Relaxed structures: Ga2Al2SnO8

Biaxial strain was applied to Ga2Al2SnO8 in the (100) plane. Positive strain is tensile. Indices refer to the conventional cell of the ordered crystal (C2/m). The atoms and the rest of the lattice relaxed, so that the only stress is the imposed one.

Ga2Al2SnO8 (C2/m), -1% biaxial strain in the (100) plane, relaxed in r2SCAN:
{"group": "C2/m", "cell": {"a": 12.042, "b": 3.024, "c": 9.372, "beta": 122.76}, "sites": [["Al", "4i", 0.0314, 0.5, 0.7022], ["Ga", "4i", 0.2351, 0, 0.6335], ["O", "4i", 0.0568, 0.5, 0.9055], ["O", "4i", 0.0946, 0, 0.68], ["O", "4i", 0.1425, 0.5, 0.4567], ["O", "4i", 0.1777, 0, 0.2231], ["Sn", "2a", 0, 0, 0]]}

Ga2Al2SnO8 (C2/m), -1% biaxial strain in the (100) plane, relaxed in PBEsol:
{"group": "C2/m", "cell": {"a": 12.056, "b": 3.035, "c": 9.38, "beta": 122.63}, "sites": [["Al", "4i", 0.0309, 0.5, 0.7014], ["Ga", "4i", 0.2356, 0, 0.6339], ["O", "4i", 0.0576, 0.5, 0.9061], ["O", "4i", 0.0946, 0, 0.6797], ["O", "4i", 0.143, 0.5, 0.4577], ["O", "4i", 0.1778, 0, 0.223], ["Sn", "2a", 0, 0, 0]]}

Ga2Al2SnO8 (C2/m), +1% biaxial strain in the (100) plane, relaxed in r2SCAN:
{"group": "C2/m", "cell": {"a": 11.882, "b": 3.085, "c": 9.561, "beta": 123.57}, "sites": [["Al", "4i", 0.0362, 0.5, 0.7092], ["Ga", "4i", 0.2344, 0, 0.6306], ["O", "4i", 0.0593, 0.5, 0.9093], ["O", "4i", 0.0968, 0, 0.6848], ["O", "4i", 0.1411, 0.5, 0.4555], ["O", "4i", 0.1775, 0, 0.2274], ["Sn", "2a", 0, 0, 0]]}

Ga2Al2SnO8 (C2/m), +1% biaxial strain in the (100) plane, relaxed in PBEsol:
{"group": "C2/m", "cell": {"a": 11.884, "b": 3.096, "c": 9.57, "beta": 123.43}, "sites": [["Al", "4i", 0.0358, 0.5, 0.7087], ["Ga", "4i", 0.2348, 0, 0.6308], ["O", "4i", 0.06, 0.5, 0.9099], ["O", "4i", 0.0967, 0, 0.6847], ["O", "4i", 0.1416, 0.5, 0.4565], ["O", "4i", 0.1777, 0, 0.2275], ["Sn", "2a", 0, 0, 0]]}

Ga2Al2SnO8 (C2/m), +2% biaxial strain in the (100) plane, relaxed in r2SCAN:
{"group": "C2/m", "cell": {"a": 11.803, "b": 3.116, "c": 9.656, "beta": 123.99}, "sites": [["Al", "4i", 0.0386, 0.5, 0.7127], ["Ga", "4i", 0.2341, 0, 0.6293], ["O", "4i", 0.0605, 0.5, 0.9111], ["O", "4i", 0.0979, 0, 0.6873], ["O", "4i", 0.1404, 0.5, 0.4547], ["O", "4i", 0.1775, 0, 0.2294], ["Sn", "2a", 0, 0, 0]]}

Ga2Al2SnO8 (C2/m), +2% biaxial strain in the (100) plane, relaxed in PBEsol:
{"group": "C2/m", "cell": {"a": 11.8, "b": 3.127, "c": 9.664, "beta": 123.85}, "sites": [["Al", "4i", 0.0383, 0.5, 0.7122], ["Ga", "4i", 0.2344, 0, 0.6295], ["O", "4i", 0.0612, 0.5, 0.9117], ["O", "4i", 0.0978, 0, 0.6873], ["O", "4i", 0.1409, 0.5, 0.4558], ["O", "4i", 0.1777, 0, 0.2295], ["Sn", "2a", 0, 0, 0]]}

Ga2Al2SnO8 (C2/m), +2% biaxial strain in the (100) plane, other dimensions held, relaxed in r2SCAN:
{"group": "C2/m", "cell": {"a": 12.033, "b": 3.116, "c": 9.656, "beta": 123.68}, "sites": [["Al", "4i", 0.0346, 0.5, 0.708], ["Ga", "4i", 0.2344, 0, 0.6316], ["O", "4i", 0.0554, 0.5, 0.9065], ["O", "4i", 0.0957, 0, 0.685], ["O", "4i", 0.1418, 0.5, 0.4561], ["O", "4i", 0.1781, 0, 0.2271], ["Sn", "2a", 0, 0, 0]]}

Ga2Al2SnO8 (C2/m), +2% biaxial strain in the (100) plane, other dimensions held, relaxed in PBEsol:
{"group": "C2/m", "cell": {"a": 12.041, "b": 3.127, "c": 9.664, "beta": 123.54}, "sites": [["Al", "4i", 0.0342, 0.5, 0.7073], ["Ga", "4i", 0.2348, 0, 0.6318], ["O", "4i", 0.0559, 0.5, 0.9069], ["O", "4i", 0.0955, 0, 0.6848], ["O", "4i", 0.1424, 0.5, 0.4571], ["O", "4i", 0.1784, 0, 0.2271], ["Sn", "2a", 0, 0, 0]]}
